Orthorhombic Co2CrMoO8 from first principles

This crystal was built from CoCrO4 (Cmcm) by replacing 50% of the Cr by Mo in an ordered pattern.

How was it computed?
The geometry is from PBE (VASP, 520 eV cutoff) under symmetry constraints. Values from the machine-learned potential SevenNet-l3i5 follow a separate relaxation.

Computing times, on virtual CPUs of a shared server
Method | k-points | One run
PBE (VASP) | 8×8×6 | 4.7 min on 16 CPUs
SevenNet-l3i5 | n/a | 1.1 s on 1 CPU
One run is the wall time to compute the 12-atom cell from scratch, at fixed geometry with those k-points, plus any analysis of its bands, orbitals and charges, which differs between methods.

The density of states is a broadened average over interpolated bands, and can be 20% or more from the value at the Fermi level itself. PBE often misses the gap of magnetic compounds like this one. The spins were started parallel, and another order may lie lower.

What does the calculation predict?
Property | PBE | SevenNet-l3i5
Formation energy (eV/atom) | −1.520 | n/a
Spin moment per atom (μB) | 0.50 | n/a
Volume per atom (Å³) | 12.35 | 13.32
Bulk modulus (GPa) | n/a | 53
Density of states within 0.4 eV of E_F (states/eV per atom) | 0.48 | n/a

It has no band gap in PBE, and the states at the Fermi level are mainly Co d.

What is known of its stability?
At 0 K, SevenNet-l3i5 finds no imaginary vibration in a supercell of 48 atoms. Its PBE energy of mixing from CoCrO4 and CoMoO4 in the Cmcm structure is −3 meV/atom.

Where are the atoms?
The crystal is orthorhombic (Amm2). Its primitive cell in fractional coordinates:
a, b, c = 5.111, 5.111, 6.132 Å; α, β, γ = 90°, 90°, 112.32°
O 0.2329 0.7671 0.0213
O 0.7643 0.2357 0.5386
O 0.7776 0.7211 0.75
O 0.2789 0.2224 0.75
O 0.2113 0.258 0.25
O 0.742 0.7887 0.25
O 0.2329 0.7671 0.4787
O 0.7643 0.2357 0.9614
Mo 0.3555 0.6445 0.25
Cr 0.6457 0.3543 0.75
Co 0.9972 0.0028 0.5184
Co 0.9972 0.0028 0.9816